Crystal record: HfPdCuSi2 (I-4m2)

The starting structure is a calculated one, made by putting other elements into a structure from the Materials Project or the Crystallography Open Database and relaxing it with the learned potential PET-OMat.

Structure relaxed by r2SCAN in our DFT code. Relaxed separately: the hybrid HSE06 (our DFT code).

Computing times, on virtual CPUs of a shared AMD EPYC server
Method | k-points | One run
r2SCAN (our DFT code) | 10×10×10 | 62 s on 1 CPU
LAK (VASP) | 10×10×10 | not given
r2SCAN-L (VASP) | 10×10×10 | not given
HSE06 (our DFT code) | 8×8×8 | 56 s on 4 CPUs
One run is the wall time to compute the 5-atom cell from scratch, at fixed geometry with those k-points, plus any analysis of its bands, orbitals and charges, which differs between methods.

The plasma energy is the unscreened one, from the bands' slopes on the Fermi surface, which was sampled on a fine grid of its own, and not on the k-mesh. It is not the plasmon's energy, which is shifted by transitions between bands. Among metals that have been measured, Drude fits to optical data mostly come within 10% of such values for simple and noble metals. They are up to about 40% lower for transition metals and their compounds, and lower still for strongly correlated ones. The mean over directions is a root mean square. Spin-orbit coupling can matter with Hf: in tests on metals with 5d elements, it lowered the plasma energy by 5% typically and 17% at most. The resistivity is only the part that phonons cause in a perfect, ordered crystal, by the Boltzmann equation with harmonic phonons and no thermal expansion. In tests, half of 74 compounds measured 1.1 to 2 times r2SCAN's value, or 1.2 to 2.1 times PBEsol's, in part from their defects. A quarter measured more, carbides often several times as much, and a few about a third less than was computed. Spin-orbit coupling is left out, and can matter with Hf: in tests with Ta, W, Re, Ir and Pt, leaving it out put the resistivity 4 to 36% low. The mean over directions is the inverse of the mean conductivity, and is near a polycrystal's value. HSE06 tends to make a metal's bands too wide and its moments too large, so a GGA is often nearer to measurement.

data_HfPdCuSi2
_symmetry_space_group_name_H-M 'I-4m2'
_symmetry_Int_Tables_number 119
_cell_length_a 3.778
_cell_length_b 3.778
_cell_length_c 10.362
_cell_angle_alpha 90
_cell_angle_beta 90
_cell_angle_gamma 90
loop_
_atom_site_label
_atom_site_fract_x
_atom_site_fract_y
_atom_site_fract_z
Si1 0 0 0.3906
Cu1 0.5 0 0.25
Pd1 0 0.5 0.25
Hf1 0 0 0

Property | Method and value
Formation energy (eV/atom) | r2SCAN gives −0.601, HSE06 gives −0.671
Volume per atom (Å³) | r2SCAN gives 14.79, HSE06 gives 14.86
Resistivity from phonons at 300 K (mean over directions), in μΩ cm | r2SCAN gives 16.4
Drude plasma energy (mean over directions), in eV | r2SCAN gives 4.50

It has no band gap in r2SCAN. It has none in HSE06 either.

At 0 K, r2SCAN finds no imaginary vibration in a supercell of 320 atoms.